Relaxed structures: Ag3PSe4

In Ag3PSe4, one P atom in 4 was replaced by Si, Ge or Sn. All runs used one cell of 32 atoms, in which the atoms and the lattice relaxed.

Ag3PSe4 (Pmn21), relaxed in r2SCAN+D3(BJ):
{"group": "Pmn2_1", "cell": {"a": 7.869, "b": 7.314, "c": 6.596}, "sites": [["Ag", "2a", 0, 0.1622, 0.055], ["Ag", "4b", 0.2009, 0.2772, 0.4308], ["P", "2a", 0, 0.7954, 0.4601], ["Se", "2a", 0, 0.0598, 0.6274], ["Se", "2a", 0, 0.8102, 0.1239], ["Se", "4b", 0.2268, 0.6333, 0.5547]]}

Ag3PSe4 (Pmn21), relaxed in HSE06:
{"group": "Pmn2_1", "cell": {"a": 8.149, "b": 7.22, "c": 6.883}, "sites": [["Ag", "2a", 0, 0.1419, 0.989], ["Ag", "4b", 0.2341, 0.3056, 0.4478], ["P", "2a", 0, 0.8126, 0.4697], ["Se", "2a", 0, 0.0957, 0.595], ["Se", "2a", 0, 0.8067, 0.1476], ["Se", "4b", 0.2238, 0.6621, 0.5702]]}

Si substituting for P in Ag3PSe4 (Pmn21), 1 in 4, relaxed in r2SCAN:
32
Lattice="0 7.3374 6.6424 0 -7.3756 6.6838 7.9454 -0.0191 6.6631" pbc="T T T"
Se 0 -0.547 2.513
Si 0 1.463 3.583
Ag 1.647 -2.029 3.826
Se 3.958 0.445 5.817
Se 0 -5.963 5.86
Se 0 1.404 5.868
Se 2.18 -2.684 6.308
Ag 0 -1.177 6.289
Se 2.189 4.665 6.267
Ag 0 6.16 6.369
P 3.976 -1.503 6.926
Ag 2.38 -5.355 7.138
Ag 2.332 2.01 7.11
Ag 5.565 2.002 7.118
Se 3.973 5.973 9.134
Se 3.972 -1.383 9.154
Se 0 -0.516 9.206
Ag 3.985 -6.152 9.625
Se 1.818 -4.706 9.608
Se 6.17 -4.715 9.644
Ag 3.961 1.204 9.605
Se 1.776 2.642 9.623
Se 6.127 2.65 9.587
P 0 1.447 10.267
Ag 1.615 -2.134 10.433
Ag 6.33 5.223 10.412
Ag 6.299 -2.048 10.489
Se 3.988 0.426 12.48
Se 5.756 4.646 12.93
Se 5.766 -2.703 12.971
P 3.969 -1.522 13.589
Ag 5.613 1.991 13.773

Si substituting for P in Ag3PSe4 (Pmn21), 1 in 4, relaxed in PBEsol:
32
Lattice="0 7.2511 6.5104 0 -7.2988 6.562 7.8255 -0.0239 6.5362" pbc="T T T"
Se 0 -0.573 2.421
Si 0 1.425 3.523
Ag 1.607 -2.023 3.755
Se 3.894 0.457 5.657
Se 0 -5.912 5.818
Se 0 1.376 5.817
Ag 0 -1.183 6.136
Se 2.133 4.585 6.149
Se 2.12 -2.68 6.204
Ag 0 6.072 6.178
P 3.916 -1.479 6.815
Ag 2.363 -5.282 6.984
Ag 2.326 2.003 6.966
Ag 5.463 1.993 6.958
Se 0 -0.543 8.972
Se 3.916 5.906 9.035
Se 3.909 -1.369 9.06
Ag 3.929 -6.086 9.427
Se 1.812 -4.645 9.43
Ag 3.897 1.188 9.402
Se 1.775 2.629 9.442
Se 6.014 2.629 9.404
Se 6.051 -4.646 9.468
P 0 1.412 10.077
Ag 1.565 -2.116 10.239
Ag 6.26 5.159 10.213
Ag 6.218 -2.047 10.291
Se 3.932 0.434 12.194
Se 5.706 -2.704 12.74
Se 5.693 4.561 12.686
P 3.909 -1.503 13.351
Ag 5.499 1.979 13.502

Si substituting for P in Ag3PSe4 (Pmn21), 1 in 4, relaxed in r2SCAN+D3(BJ):
32
Lattice="0 7.2999 6.5621 0 -7.3454 6.6114 7.8615 -0.0228 6.5868" pbc="T T T"
Se 0 -0.515 2.446
Si 0 1.477 3.537
Ag 1.596 -2.006 3.786
Se 3.918 0.407 5.721
Se 0 -5.941 5.815
Se 0 1.41 5.815
Se 2.139 -2.698 6.248
Ag 0 -1.162 6.211
Se 2.16 4.606 6.2
Ag 0 6.115 6.252
P 3.933 -1.524 6.854
Ag 2.338 1.98 7.03
Ag 5.484 1.982 7.028
Ag 2.378 -5.341 7.053
Se 3.931 -1.39 9.075
Se 0 -0.489 9.067
Se 3.93 5.932 9.051
Ag 3.943 -6.137 9.523
Se 1.813 -4.664 9.505
Se 6.091 -4.671 9.545
Ag 3.918 1.186 9.498
Se 1.77 2.652 9.52
Se 6.049 2.659 9.481
P 0 1.458 10.149
Ag 1.57 -2.107 10.322
Ag 6.292 5.216 10.298
Ag 6.265 -2.028 10.373
Se 3.943 0.384 12.308
Se 5.723 -2.721 12.834
Se 5.701 4.583 12.787
P 3.929 -1.546 13.44
Ag 5.524 1.958 13.617

Ge substituting for P in Ag3PSe4 (Pmn21), 1 in 4, relaxed in r2SCAN:
32
Lattice="0 7.3499 6.6514 0 -7.397 6.7027 7.9639 -0.0235 6.6771" pbc="T T T"
Se 0 -0.628 2.477
Ge 0 1.455 3.591
Ag 1.653 -2.046 3.836
Se 3.966 0.442 5.826
Se 0 -5.991 5.88
Se 0 1.387 5.962
Se 2.19 -2.687 6.313
Ag 0 -1.198 6.316
Se 2.205 4.669 6.276
Ag 0 6.154 6.353
P 3.985 -1.504 6.938
Ag 2.393 -5.357 7.139
Ag 2.344 2.012 7.133
Ag 5.571 2.016 7.113
Se 3.979 5.99 9.142
Se 3.985 -1.384 9.168
Se 0 -0.53 9.243
Ag 3.999 -6.175 9.646
Se 1.879 -4.683 9.61
Ag 3.965 1.199 9.62
Se 6.085 2.691 9.584
Se 6.185 -4.742 9.679
Se 1.779 2.631 9.654
P 0 1.439 10.296
Ag 6.33 5.25 10.445
Ag 1.634 -2.123 10.47
Ag 6.311 -2.07 10.513
Se 3.998 0.419 12.503
Se 5.774 -2.71 12.99
Se 5.759 4.646 12.953
P 3.978 -1.527 13.615
Ag 5.62 1.988 13.81

Ge substituting for P in Ag3PSe4 (Pmn21), 1 in 4, relaxed in PBEsol:
32
Lattice="0 7.2707 6.5229 0 -7.3218 6.5781 7.8414 -0.0256 6.5505" pbc="T T T"
Se 0 -0.651 2.382
Ge 0 1.422 3.534
Ag 1.609 -2.047 3.758
Se 3.897 0.458 5.667
Se 0 -5.94 5.84
Se 0 1.355 5.915
Se 2.13 -2.683 6.206
Ag 0 -1.204 6.164
Se 2.147 4.595 6.159
Ag 0 6.074 6.17
P 3.923 -1.478 6.825
Ag 2.38 -5.285 6.985
Ag 2.335 2.013 6.991
Ag 5.462 2.011 6.958
Se 0 -0.547 9.011
Se 3.919 5.928 9.045
Se 3.922 -1.368 9.072
Ag 3.937 -6.112 9.443
Se 1.871 -4.616 9.43
Ag 3.905 1.185 9.415
Se 5.971 2.68 9.402
Se 6.061 -4.673 9.507
Se 1.781 2.623 9.479
P 0 1.413 10.112
Ag 6.259 5.195 10.246
Ag 1.583 -2.101 10.274
Ag 6.232 -2.072 10.309
Se 3.944 0.432 12.217
Se 5.694 4.569 12.71
Se 5.712 -2.709 12.756
P 3.918 -1.503 13.375
Ag 5.506 1.988 13.542

Ge substituting for P in Ag3PSe4 (Pmn21), 1 in 4, relaxed in r2SCAN+D3(BJ):
32
Lattice="0 7.3148 6.5745 0 -7.3647 6.6286 7.8778 -0.025 6.6016" pbc="T T T"
Se 0 -0.594 2.413
Ge 0 1.47 3.548
Ag 1.608 -2.024 3.791
Se 3.927 0.407 5.73
Se 0 -5.962 5.835
Se 0 1.391 5.91
Se 2.149 -2.699 6.25
Ag 0 -1.184 6.24
Se 2.173 4.614 6.214
Ag 0 6.118 6.244
P 3.941 -1.521 6.865
Ag 5.486 2 7.027
Ag 2.392 -5.339 7.054
Ag 2.351 1.985 7.052
Se 3.939 -1.389 9.088
Se 0 -0.498 9.106
Se 3.938 5.951 9.061
Ag 3.955 -6.158 9.543
Se 1.872 -4.638 9.51
Ag 3.923 1.181 9.516
Se 6.006 2.702 9.483
Se 6.104 -4.696 9.579
Se 1.774 2.643 9.551
P 0 1.455 10.182
Ag 6.294 5.244 10.335
Ag 1.584 -2.096 10.362
Ag 6.27 -2.049 10.392
Se 3.951 0.383 12.331
Se 5.705 4.589 12.816
Se 5.728 -2.724 12.851
P 3.937 -1.546 13.466
Ag 5.527 1.96 13.654

Sn substituting for P in Ag3PSe4 (Pmn21), 1 in 4, relaxed in r2SCAN:
32
Lattice="0 7.3779 6.6894 0 -7.4356 6.7523 8.0083 -0.0288 6.7209" pbc="T T T"
Se 0 -0.798 2.427
Sn 0 1.445 3.61
Ag 1.679 -2.084 3.874
Se 0 -6.047 5.936
Se 3.977 0.444 5.856
Se 0 1.394 6.153
Se 2.198 -2.678 6.35
Se 2.247 4.679 6.298
Ag 0 6.14 6.343
Ag 0 -1.205 6.397
P 4.006 -1.502 6.971
Ag 2.425 -5.359 7.143
Ag 5.584 2.047 7.111
Ag 2.384 2.022 7.214
Se 4.028 -1.382 9.201
Se 3.98 6.025 9.17
Se 0 -0.561 9.354
Se 2.008 -4.638 9.624
Se 6.001 2.769 9.593
Ag 4.047 -6.227 9.707
Ag 3.961 1.18 9.676
Se 1.782 2.611 9.749
Se 6.226 -4.796 9.78
P 0 1.421 10.388
Ag 6.312 5.308 10.527
Ag 1.697 -2.098 10.558
Ag 6.329 -2.113 10.595
Se 4.031 0.415 12.576
Se 5.762 4.65 13.019
Se 5.81 -2.707 13.071
P 4.003 -1.531 13.692
Ag 5.624 1.993 13.934

Sn substituting for P in Ag3PSe4 (Pmn21), 1 in 4, relaxed in PBEsol:
32
Lattice="0 7.2995 6.5608 0 -7.3553 6.6212 7.8811 -0.0279 6.591" pbc="T T T"
Se 0 -0.812 2.324
Sn 0 1.41 3.556
Ag 1.629 -2.076 3.793
Se 3.9 0.463 5.696
Se 0 -5.99 5.889
Se 0 1.356 6.105
Se 2.14 -2.678 6.236
Ag 0 -1.216 6.22
Se 2.184 4.607 6.18
Ag 0 6.065 6.159
P 3.941 -1.474 6.853
Ag 2.41 -5.295 6.992
Ag 5.471 2.033 6.962
Ag 2.37 2.032 7.069
Se 3.963 -1.367 9.102
Se 0 -0.566 9.111
Se 3.918 5.96 9.072
Se 1.992 -4.561 9.438
Se 5.889 2.766 9.408
Ag 3.974 -6.159 9.502
Ag 3.907 1.168 9.472
Se 6.094 -4.72 9.603
Se 1.787 2.608 9.573
P 0 1.405 10.199
Ag 6.246 5.257 10.324
Ag 1.635 -2.071 10.354
Ag 6.252 -2.104 10.384
Se 3.981 0.435 12.287
Se 5.742 -2.705 12.827
Se 5.697 4.579 12.771
P 3.94 -1.502 13.445
Ag 5.511 2.004 13.66

Sn substituting for P in Ag3PSe4 (Pmn21), 1 in 4, relaxed in r2SCAN+D3(BJ):
32
Lattice="0 7.3424 6.6136 0 -7.4013 6.6774 7.9167 -0.0294 6.6455" pbc="T T T"
Se 0 -0.759 2.357
Sn 0 1.461 3.568
Ag 1.626 -2.058 3.835
Se 3.933 0.41 5.762
Se 0 -6.02 5.891
Se 0 1.403 6.1
Se 2.213 4.622 6.232
Ag 0 6.099 6.231
Se 2.155 -2.691 6.289
Ag 0 -1.188 6.307
P 3.958 -1.52 6.897
Ag 5.5 2.025 7.03
Ag 2.417 -5.347 7.062
Ag 2.389 2.005 7.132
Se 3.983 -1.391 9.121
Se 3.934 5.981 9.089
Se 0 -0.522 9.211
Se 2.002 -4.591 9.525
Se 5.915 2.781 9.493
Ag 3.999 -6.215 9.607
Ag 3.917 1.157 9.575
Se 1.778 2.627 9.649
Se 6.139 -4.745 9.681
P 0 1.442 10.274
Ag 1.638 -2.07 10.446
Ag 6.279 5.302 10.415
Ag 6.291 -2.088 10.48
Se 3.984 0.38 12.408
Se 5.762 -2.721 12.934
Se 5.703 4.592 12.877
P 3.958 -1.549 13.543
Ag 5.527 1.975 13.777

Sn substituting for P in Ag3PSe4 (Pmn21), 1 in 4, relaxed in HSE06:
32
Lattice="0 7.312 6.9616 0 -7.2863 6.9357 8.1614 0.0128 6.9486" pbc="T T T"
Se 0 -0.988 2.753
Sn 0 1.364 3.677
Se 0 -5.937 5.963
Se 0 1.524 6.202
Se 4.063 0.713 6.253
Se 2.215 -2.369 6.454
P 4.078 -1.336 7.128
Ag 0 6.204 7.059
Ag 2.197 -4.991 7.194
Ag 0 -0.914 7.169
Ag 2.232 2.258 7.381
Se 4.127 -1.34 9.347
Se 4.034 5.959 9.36
Se 2.066 -4.709 9.798
Se 6.095 2.59 9.811
Se 0 -0.732 9.891
Se 1.824 2.42 10.001
Ag 4.087 -6.249 10.487
Ag 4.074 1.05 10.5
Ag 2.012 -2.231 10.739
P 0 1.343 10.694
Ag 6.193 -2.289 10.783
Ag 1.968 5.01 10.796
Ag 6.15 5.068 10.752
Se 4.098 0.726 13.202
Se 2.301 -2.455 13.366
Se 5.946 -2.356 13.403
Se 5.86 4.844 13.379
Ag 5.965 -4.978 14.143
P 4.083 -1.323 14.076
Ag 5.929 2.271 14.33
Se 6.337 2.433 16.95
